Relaxed structures: In2NP

Biaxial strain was applied to In2NP in the (0001) plane. Positive strain is tensile. Indices refer to the conventional cell of the ordered crystal (P3m1). The atoms and the rest of the lattice relaxed, so that the only stress is the imposed one.

In2NP (P3m1), relaxed in vdW-DF3-opt2 (Quantum ESPRESSO):
{"group": "P3m1", "cell": {"a": 3.858, "c": 12.774}, "sites": [["In", "1a", 0, 0, 0.0019], ["In", "1a", 0, 0, 0.5034], ["In", "1b", "1/3", "2/3", 0.2159], ["In", "1b", "1/3", "2/3", 0.7875], ["N", "1a", 0, 0, 0.1721], ["N", "1b", "1/3", "2/3", 0.9585], ["P", "1a", 0, 0, 0.7019], ["P", "1b", "1/3", "2/3", 0.4187]]}

In2NP (P3m1), relaxed in LAK (VASP):
{"group": "P3m1", "cell": {"a": 3.911, "c": 12.777}, "sites": [["In", "1a", 0, 0, 0.0023], ["In", "1a", 0, 0, 0.5019], ["In", "1b", "1/3", "2/3", 0.2184], ["In", "1b", "1/3", "2/3", 0.7843], ["N", "1a", 0, 0, 0.1728], ["N", "1b", "1/3", "2/3", 0.9573], ["P", "1a", 0, 0, 0.7025], ["P", "1b", "1/3", "2/3", 0.4206]]}

In2NP (P3m1), relaxed in HSE06 (our DFT code):
{"group": "P3m1", "cell": {"a": 3.846, "c": 12.612}, "sites": [["In", "1a", 0, 0, 0.0019], ["In", "1a", 0, 0, 0.5023], ["In", "1b", "1/3", "2/3", 0.216], ["In", "1b", "1/3", "2/3", 0.7867], ["N", "1a", 0, 0, 0.1721], ["N", "1b", "1/3", "2/3", 0.9589], ["P", "1a", 0, 0, 0.703], ["P", "1b", "1/3", "2/3", 0.4191]]}

In2NP (P3m1), relaxed in HSEsol (our DFT code):
{"group": "P3m1", "cell": {"a": 3.81, "c": 12.516}, "sites": [["In", "1a", 0, 0, 0.0019], ["In", "1a", 0, 0, 0.5025], ["In", "1b", "1/3", "2/3", 0.2158], ["In", "1b", "1/3", "2/3", 0.7871], ["N", "1a", 0, 0, 0.1721], ["N", "1b", "1/3", "2/3", 0.9593], ["P", "1a", 0, 0, 0.7028], ["P", "1b", "1/3", "2/3", 0.4186]]}

In2NP (P3m1), relaxed in LDA (CP2K):
{"group": "P3m1", "cell": {"a": 3.802, "c": 12.6}, "sites": [["In", "1a", 0, 0, 0.0018], ["In", "1a", 0, 0, 0.5034], ["In", "1b", "1/3", "2/3", 0.2159], ["In", "1b", "1/3", "2/3", 0.7876], ["N", "1a", 0, 0, 0.1724], ["N", "1b", "1/3", "2/3", 0.9589], ["P", "1a", 0, 0, 0.7017], ["P", "1b", "1/3", "2/3", 0.4183]]}

In2NP (P3m1), -1.5% biaxial strain in the (0001) plane, relaxed in r2SCAN (our DFT code):
{"group": "P3m1", "cell": {"a": 3.794, "c": 12.779}, "sites": [["In", "1a", 0, 0, 0.0026], ["In", "1a", 0, 0, 0.5041], ["In", "1b", "1/3", "2/3", 0.217], ["In", "1b", "1/3", "2/3", 0.7879], ["N", "1a", 0, 0, 0.1715], ["N", "1b", "1/3", "2/3", 0.9578], ["P", "1a", 0, 0, 0.7013], ["P", "1b", "1/3", "2/3", 0.4178]]}

In2NP (P3m1), -1.5% biaxial strain in the (0001) plane, relaxed in PBEsol (our DFT code):
{"group": "P3m1", "cell": {"a": 3.771, "c": 12.783}, "sites": [["In", "1a", 0, 0, 0.0026], ["In", "1a", 0, 0, 0.5048], ["In", "1b", "1/3", "2/3", 0.2166], ["In", "1b", "1/3", "2/3", 0.7888], ["N", "1a", 0, 0, 0.1715], ["N", "1b", "1/3", "2/3", 0.9579], ["P", "1a", 0, 0, 0.7007], ["P", "1b", "1/3", "2/3", 0.4171]]}

In2NP (P3m1), -1.5% biaxial strain in the (0001) plane, relaxed in LAK (VASP):
{"group": "P3m1", "cell": {"a": 3.852, "c": 12.895}, "sites": [["In", "1a", 0, 0, 0.0029], ["In", "1a", 0, 0, 0.503], ["In", "1b", "1/3", "2/3", 0.2199], ["In", "1b", "1/3", "2/3", 0.7851], ["N", "1a", 0, 0, 0.1723], ["N", "1b", "1/3", "2/3", 0.9562], ["P", "1a", 0, 0, 0.7011], ["P", "1b", "1/3", "2/3", 0.4195]]}

In2NP (P3m1), -1.5% biaxial strain in the (0001) plane, relaxed in HSE06 (our DFT code):
{"group": "P3m1", "cell": {"a": 3.788, "c": 12.747}, "sites": [["In", "1a", 0, 0, 0.0027], ["In", "1a", 0, 0, 0.5039], ["In", "1b", "1/3", "2/3", 0.2173], ["In", "1b", "1/3", "2/3", 0.7878], ["N", "1a", 0, 0, 0.1714], ["N", "1b", "1/3", "2/3", 0.9576], ["P", "1a", 0, 0, 0.7015], ["P", "1b", "1/3", "2/3", 0.4178]]}

In2NP (P3m1), -1.5% biaxial strain in the (0001) plane, relaxed in HSEsol (our DFT code):
{"group": "P3m1", "cell": {"a": 3.753, "c": 12.666}, "sites": [["In", "1a", 0, 0, 0.0027], ["In", "1a", 0, 0, 0.5043], ["In", "1b", "1/3", "2/3", 0.2168], ["In", "1b", "1/3", "2/3", 0.7885], ["N", "1a", 0, 0, 0.1713], ["N", "1b", "1/3", "2/3", 0.958], ["P", "1a", 0, 0, 0.7012], ["P", "1b", "1/3", "2/3", 0.4173]]}

In2NP (P3m1), -1.5% biaxial strain in the (0001) plane, relaxed in LDA (CP2K):
{"group": "P3m1", "cell": {"a": 3.745, "c": 12.733}, "sites": [["In", "1a", 0, 0, 0.0027], ["In", "1a", 0, 0, 0.5049], ["In", "1b", "1/3", "2/3", 0.2173], ["In", "1b", "1/3", "2/3", 0.7884], ["N", "1a", 0, 0, 0.1717], ["N", "1b", "1/3", "2/3", 0.9575], ["P", "1a", 0, 0, 0.7003], ["P", "1b", "1/3", "2/3", 0.4172]]}

In2NP (P3m1), -0.75% biaxial strain in the (0001) plane, relaxed in r2SCAN (our DFT code):
{"group": "P3m1", "cell": {"a": 3.823, "c": 12.709}, "sites": [["In", "1a", 0, 0, 0.0022], ["In", "1a", 0, 0, 0.5033], ["In", "1b", "1/3", "2/3", 0.2164], ["In", "1b", "1/3", "2/3", 0.7874], ["N", "1a", 0, 0, 0.1719], ["N", "1b", "1/3", "2/3", 0.9585], ["P", "1a", 0, 0, 0.702], ["P", "1b", "1/3", "2/3", 0.4184]]}

In2NP (P3m1), -0.75% biaxial strain in the (0001) plane, relaxed in PBEsol (our DFT code):
{"group": "P3m1", "cell": {"a": 3.799, "c": 12.717}, "sites": [["In", "1a", 0, 0, 0.0021], ["In", "1a", 0, 0, 0.5041], ["In", "1b", "1/3", "2/3", 0.2159], ["In", "1b", "1/3", "2/3", 0.7884], ["N", "1a", 0, 0, 0.1718], ["N", "1b", "1/3", "2/3", 0.9586], ["P", "1a", 0, 0, 0.7014], ["P", "1b", "1/3", "2/3", 0.4177]]}

In2NP (P3m1), -0.75% biaxial strain in the (0001) plane, relaxed in LAK (VASP):
{"group": "P3m1", "cell": {"a": 3.881, "c": 12.839}, "sites": [["In", "1a", 0, 0, 0.0027], ["In", "1a", 0, 0, 0.5023], ["In", "1b", "1/3", "2/3", 0.2194], ["In", "1b", "1/3", "2/3", 0.7846], ["N", "1a", 0, 0, 0.1726], ["N", "1b", "1/3", "2/3", 0.9566], ["P", "1a", 0, 0, 0.7016], ["P", "1b", "1/3", "2/3", 0.42]]}

In2NP (P3m1), -0.75% biaxial strain in the (0001) plane, relaxed in HSE06 (our DFT code):
{"group": "P3m1", "cell": {"a": 3.816, "c": 12.682}, "sites": [["In", "1a", 0, 0, 0.0023], ["In", "1a", 0, 0, 0.5031], ["In", "1b", "1/3", "2/3", 0.2166], ["In", "1b", "1/3", "2/3", 0.7873], ["N", "1a", 0, 0, 0.1718], ["N", "1b", "1/3", "2/3", 0.9582], ["P", "1a", 0, 0, 0.7022], ["P", "1b", "1/3", "2/3", 0.4185]]}

In2NP (P3m1), -0.75% biaxial strain in the (0001) plane, relaxed in HSEsol (our DFT code):
{"group": "P3m1", "cell": {"a": 3.782, "c": 12.587}, "sites": [["In", "1a", 0, 0, 0.0023], ["In", "1a", 0, 0, 0.5033], ["In", "1b", "1/3", "2/3", 0.2164], ["In", "1b", "1/3", "2/3", 0.7877], ["N", "1a", 0, 0, 0.1718], ["N", "1b", "1/3", "2/3", 0.9586], ["P", "1a", 0, 0, 0.702], ["P", "1b", "1/3", "2/3", 0.418]]}

In2NP (P3m1), -0.75% biaxial strain in the (0001) plane, relaxed in LDA (CP2K):
{"group": "P3m1", "cell": {"a": 3.773, "c": 12.667}, "sites": [["In", "1a", 0, 0, 0.0022], ["In", "1a", 0, 0, 0.5041], ["In", "1b", "1/3", "2/3", 0.2166], ["In", "1b", "1/3", "2/3", 0.788], ["N", "1a", 0, 0, 0.172], ["N", "1b", "1/3", "2/3", 0.9582], ["P", "1a", 0, 0, 0.701], ["P", "1b", "1/3", "2/3", 0.4178]]}

In2NP (P3m1), +0.75% biaxial strain in the (0001) plane, relaxed in r2SCAN (our DFT code):
{"group": "P3m1", "cell": {"a": 3.881, "c": 12.574}, "sites": [["In", "1a", 0, 0, 0.0014], ["In", "1a", 0, 0, 0.5017], ["In", "1b", "1/3", "2/3", 0.2149], ["In", "1b", "1/3", "2/3", 0.7865], ["N", "1a", 0, 0, 0.1726], ["N", "1b", "1/3", "2/3", 0.9599], ["P", "1a", 0, 0, 0.7035], ["P", "1b", "1/3", "2/3", 0.4195]]}

In2NP (P3m1), +0.75% biaxial strain in the (0001) plane, relaxed in PBEsol (our DFT code):
{"group": "P3m1", "cell": {"a": 3.857, "c": 12.567}, "sites": [["In", "1a", 0, 0, 0.0013], ["In", "1a", 0, 0, 0.5024], ["In", "1b", "1/3", "2/3", 0.2146], ["In", "1b", "1/3", "2/3", 0.7872], ["N", "1a", 0, 0, 0.1726], ["N", "1b", "1/3", "2/3", 0.96], ["P", "1a", 0, 0, 0.703], ["P", "1b", "1/3", "2/3", 0.419]]}

In2NP (P3m1), +0.75% biaxial strain in the (0001) plane, relaxed in LAK (VASP):
{"group": "P3m1", "cell": {"a": 3.94, "c": 12.711}, "sites": [["In", "1a", 0, 0, 0.002], ["In", "1a", 0, 0, 0.5012], ["In", "1b", "1/3", "2/3", 0.2169], ["In", "1b", "1/3", "2/3", 0.7843], ["N", "1a", 0, 0, 0.173], ["N", "1b", "1/3", "2/3", 0.9582], ["P", "1a", 0, 0, 0.7035], ["P", "1b", "1/3", "2/3", 0.4209]]}

In2NP (P3m1), +0.75% biaxial strain in the (0001) plane, relaxed in HSE06 (our DFT code):
{"group": "P3m1", "cell": {"a": 3.874, "c": 12.552}, "sites": [["In", "1a", 0, 0, 0.0016], ["In", "1a", 0, 0, 0.5016], ["In", "1b", "1/3", "2/3", 0.2153], ["In", "1b", "1/3", "2/3", 0.7864], ["N", "1a", 0, 0, 0.1724], ["N", "1b", "1/3", "2/3", 0.9595], ["P", "1a", 0, 0, 0.7036], ["P", "1b", "1/3", "2/3", 0.4196]]}

In2NP (P3m1), +0.75% biaxial strain in the (0001) plane, relaxed in HSEsol (our DFT code):
{"group": "P3m1", "cell": {"a": 3.839, "c": 12.453}, "sites": [["In", "1a", 0, 0, 0.0015], ["In", "1a", 0, 0, 0.5018], ["In", "1b", "1/3", "2/3", 0.215], ["In", "1b", "1/3", "2/3", 0.7867], ["N", "1a", 0, 0, 0.1725], ["N", "1b", "1/3", "2/3", 0.96], ["P", "1a", 0, 0, 0.7035], ["P", "1b", "1/3", "2/3", 0.4191]]}

In2NP (P3m1), +0.75% biaxial strain in the (0001) plane, relaxed in LDA (CP2K):
{"group": "P3m1", "cell": {"a": 3.83, "c": 12.524}, "sites": [["In", "1a", 0, 0, 0.0014], ["In", "1a", 0, 0, 0.5025], ["In", "1b", "1/3", "2/3", 0.2153], ["In", "1b", "1/3", "2/3", 0.7869], ["N", "1a", 0, 0, 0.1728], ["N", "1b", "1/3", "2/3", 0.9596], ["P", "1a", 0, 0, 0.7025], ["P", "1b", "1/3", "2/3", 0.419]]}

In2NP (P3m1), +1.5% biaxial strain in the (0001) plane, relaxed in r2SCAN (our DFT code):
{"group": "P3m1", "cell": {"a": 3.91, "c": 12.492}, "sites": [["In", "1a", 0, 0, 0.001], ["In", "1a", 0, 0, 0.5007], ["In", "1b", "1/3", "2/3", 0.2145], ["In", "1b", "1/3", "2/3", 0.7858], ["N", "1a", 0, 0, 0.1729], ["N", "1b", "1/3", "2/3", 0.9606], ["P", "1a", 0, 0, 0.7043], ["P", "1b", "1/3", "2/3", 0.4201]]}

In2NP (P3m1), +1.5% biaxial strain in the (0001) plane, relaxed in PBEsol (our DFT code):
{"group": "P3m1", "cell": {"a": 3.885, "c": 12.487}, "sites": [["In", "1a", 0, 0, 0.0009], ["In", "1a", 0, 0, 0.5014], ["In", "1b", "1/3", "2/3", 0.2141], ["In", "1b", "1/3", "2/3", 0.7865], ["N", "1a", 0, 0, 0.1729], ["N", "1b", "1/3", "2/3", 0.9607], ["P", "1a", 0, 0, 0.7038], ["P", "1b", "1/3", "2/3", 0.4196]]}

In2NP (P3m1), +1.5% biaxial strain in the (0001) plane, relaxed in vdW-DF3-opt2 (Quantum ESPRESSO):
{"group": "P3m1", "cell": {"a": 3.915, "c": 12.621}, "sites": [["In", "1a", 0, 0, 0.0011], ["In", "1a", 0, 0, 0.5017], ["In", "1b", "1/3", "2/3", 0.215], ["In", "1b", "1/3", "2/3", 0.7861], ["N", "1a", 0, 0, 0.1728], ["N", "1b", "1/3", "2/3", 0.9599], ["P", "1a", 0, 0, 0.7035], ["P", "1b", "1/3", "2/3", 0.42]]}

In2NP (P3m1), +1.5% biaxial strain in the (0001) plane, relaxed in LAK (VASP):
{"group": "P3m1", "cell": {"a": 3.969, "c": 12.649}, "sites": [["In", "1a", 0, 0, 0.0017], ["In", "1a", 0, 0, 0.5003], ["In", "1b", "1/3", "2/3", 0.2162], ["In", "1b", "1/3", "2/3", 0.784], ["N", "1a", 0, 0, 0.1733], ["N", "1b", "1/3", "2/3", 0.9589], ["P", "1a", 0, 0, 0.7042], ["P", "1b", "1/3", "2/3", 0.4214]]}

In2NP (P3m1), +1.5% biaxial strain in the (0001) plane, relaxed in HSE06 (our DFT code):
{"group": "P3m1", "cell": {"a": 3.903, "c": 12.485}, "sites": [["In", "1a", 0, 0, 0.0012], ["In", "1a", 0, 0, 0.5008], ["In", "1b", "1/3", "2/3", 0.2145], ["In", "1b", "1/3", "2/3", 0.786], ["N", "1a", 0, 0, 0.1727], ["N", "1b", "1/3", "2/3", 0.9602], ["P", "1a", 0, 0, 0.7044], ["P", "1b", "1/3", "2/3", 0.4201]]}

In2NP (P3m1), +1.5% biaxial strain in the (0001) plane, relaxed in HSEsol (our DFT code):
{"group": "P3m1", "cell": {"a": 3.868, "c": 12.384}, "sites": [["In", "1a", 0, 0, 0.0011], ["In", "1a", 0, 0, 0.5009], ["In", "1b", "1/3", "2/3", 0.2141], ["In", "1b", "1/3", "2/3", 0.7864], ["N", "1a", 0, 0, 0.1728], ["N", "1b", "1/3", "2/3", 0.9608], ["P", "1a", 0, 0, 0.7043], ["P", "1b", "1/3", "2/3", 0.4197]]}

In2NP (P3m1), +1.5% biaxial strain in the (0001) plane, relaxed in LDA (CP2K):
{"group": "P3m1", "cell": {"a": 3.859, "c": 12.448}, "sites": [["In", "1a", 0, 0, 0.001], ["In", "1a", 0, 0, 0.5016], ["In", "1b", "1/3", "2/3", 0.2147], ["In", "1b", "1/3", "2/3", 0.7863], ["N", "1a", 0, 0, 0.1731], ["N", "1b", "1/3", "2/3", 0.9603], ["P", "1a", 0, 0, 0.7033], ["P", "1b", "1/3", "2/3", 0.4197]]}

In2NP (P3m1), +1.5% biaxial strain in the (0001) plane, other dimensions held, relaxed in r2SCAN (our DFT code):
{"group": "P3m1", "cell": {"a": 3.91, "c": 12.643}, "sites": [["In", "1a", 0, 0, 0.0015], ["In", "1a", 0, 0, 0.5016], ["In", "1b", "1/3", "2/3", 0.2151], ["In", "1b", "1/3", "2/3", 0.7863], ["N", "1a", 0, 0, 0.1723], ["N", "1b", "1/3", "2/3", 0.9594], ["P", "1a", 0, 0, 0.7039], ["P", "1b", "1/3", "2/3", 0.4201]]}

In2NP (P3m1), +1.5% biaxial strain in the (0001) plane, other dimensions held, relaxed in PBEsol (our DFT code):
{"group": "P3m1", "cell": {"a": 3.885, "c": 12.644}, "sites": [["In", "1a", 0, 0, 0.0014], ["In", "1a", 0, 0, 0.5022], ["In", "1b", "1/3", "2/3", 0.2149], ["In", "1b", "1/3", "2/3", 0.7869], ["N", "1a", 0, 0, 0.1722], ["N", "1b", "1/3", "2/3", 0.9594], ["P", "1a", 0, 0, 0.7033], ["P", "1b", "1/3", "2/3", 0.4196]]}

In2NP (P3m1), +1.5% biaxial strain in the (0001) plane, other dimensions held, relaxed in LAK (VASP):
{"group": "P3m1", "cell": {"a": 3.969, "c": 12.777}, "sites": [["In", "1a", 0, 0, 0.002], ["In", "1a", 0, 0, 0.501], ["In", "1b", "1/3", "2/3", 0.2174], ["In", "1b", "1/3", "2/3", 0.784], ["N", "1a", 0, 0, 0.1728], ["N", "1b", "1/3", "2/3", 0.9576], ["P", "1a", 0, 0, 0.7037], ["P", "1b", "1/3", "2/3", 0.4215]]}

In2NP (P3m1), +1.5% biaxial strain in the (0001) plane, other dimensions held, relaxed in HSE06 (our DFT code):
{"group": "P3m1", "cell": {"a": 3.903, "c": 12.614}, "sites": [["In", "1a", 0, 0, 0.0016], ["In", "1a", 0, 0, 0.5015], ["In", "1b", "1/3", "2/3", 0.2153], ["In", "1b", "1/3", "2/3", 0.7862], ["N", "1a", 0, 0, 0.1721], ["N", "1b", "1/3", "2/3", 0.9592], ["P", "1a", 0, 0, 0.704], ["P", "1b", "1/3", "2/3", 0.4201]]}

In2NP (P3m1), +1.5% biaxial strain in the (0001) plane, other dimensions held, relaxed in HSEsol (our DFT code):
{"group": "P3m1", "cell": {"a": 3.868, "c": 12.518}, "sites": [["In", "1a", 0, 0, 0.0015], ["In", "1a", 0, 0, 0.5016], ["In", "1b", "1/3", "2/3", 0.215], ["In", "1b", "1/3", "2/3", 0.7865], ["N", "1a", 0, 0, 0.1722], ["N", "1b", "1/3", "2/3", 0.9596], ["P", "1a", 0, 0, 0.7039], ["P", "1b", "1/3", "2/3", 0.4197]]}

In2NP (P3m1), +1.5% biaxial strain in the (0001) plane, other dimensions held, relaxed in LDA (CP2K):
{"group": "P3m1", "cell": {"a": 3.859, "c": 12.601}, "sites": [["In", "1a", 0, 0, 0.0015], ["In", "1a", 0, 0, 0.5024], ["In", "1b", "1/3", "2/3", 0.2154], ["In", "1b", "1/3", "2/3", 0.7867], ["N", "1a", 0, 0, 0.1725], ["N", "1b", "1/3", "2/3", 0.9591], ["P", "1a", 0, 0, 0.7029], ["P", "1b", "1/3", "2/3", 0.4196]]}
